Computed properties of FeCo7 (Cmmm)

This crystal was built from FeCo7 (Fm-3m) by relaxing it anew from a structure of space group Cmmm.

Method
Structure relaxed by r2SCAN in the program VASP. Relaxed separately: PBEsol (VASP) and the machine-learned potential PET-OMat-S.

Computing times, on virtual CPUs of a shared Intel Xeon server
Method | k-points | One run
r2SCAN (VASP) | 8×8×11 | not given
PBEsol (VASP) | 8×8×11 | not given
rMS-RPBEl (VASP) | 8×8×11 | not given
PET-OMat-S | n/a | under 1 s on 1 CPU
PBEsol+DMFT (w2dynamics) | 10×8×8 | 10 min on 16 CPUs
One run is the wall time to compute the 8-atom cell from scratch, at fixed geometry with those k-points, plus any analysis of its bands, orbitals and charges, which differs between methods. DMFT's k-points and times are for primitive cells, which can have fewer atoms, and one run covers its bands and all the iterations of its loop.

r2SCAN tends to overstate a metal's moments. The density of states is a broadened average over interpolated bands, and can be 20% or more from the value at the Fermi level itself. Bulk FeCo7 (Cmmm) was computed with parallel spins. At its relaxed geometry under PBEsol, the lower of two antiparallel starts ends about 80 meV per magnetic atom higher, and no other order was tried.

Structure
The crystal is orthorhombic (Cmmm). Its primitive cell in extended XYZ format, in Å:
8
Lattice="2.4848 -4.98 0 2.4848 4.98 0 0 0 3.5332" pbc="T T T"
Fe 0 0 0
Co 2.485 0 0
Co 2.485 -2.461 0
Co 2.485 2.461 0
Co 3.714 -1.259 1.767
Co 1.255 1.259 1.767
Co 3.714 1.259 1.767
Co 1.255 -1.259 1.767

Stability
At 0 K, PET-OMat-S finds no imaginary vibration in a supercell of 64 atoms.

Properties
Formation energy (eV/atom): r2SCAN gives −0.038, PBEsol gives 0.020, PET-OMat-S gives 0.012
Spin moment per atom (μB): r2SCAN gives 1.93, PBEsol gives 1.71
Volume per atom (Å³): r2SCAN gives 10.93, PBEsol gives 10.49, PET-OMat-S gives 10.98
Bulk modulus (GPa): PET-OMat-S gives 178
Density of states at E_F (states/eV per atom): r2SCAN gives 0.60, PBEsol gives 1.01

It has no band gap in r2SCAN, and the states at the Fermi level are mainly Co d. Dynamical mean-field theory (PBEsol+DMFT in w2dynamics; U = 7.3 eV and J = 0.88 eV on Co d; U = 6.6 eV and J = 0.82 eV on Fe d) describes the paramagnet at 600 K. Such results depend on U and J. The paramagnet is a metal whose carriers scatter off the localised d electrons of Fe, so no mass enhancement is given. It has unscreened d moments of up to 1.9 μB.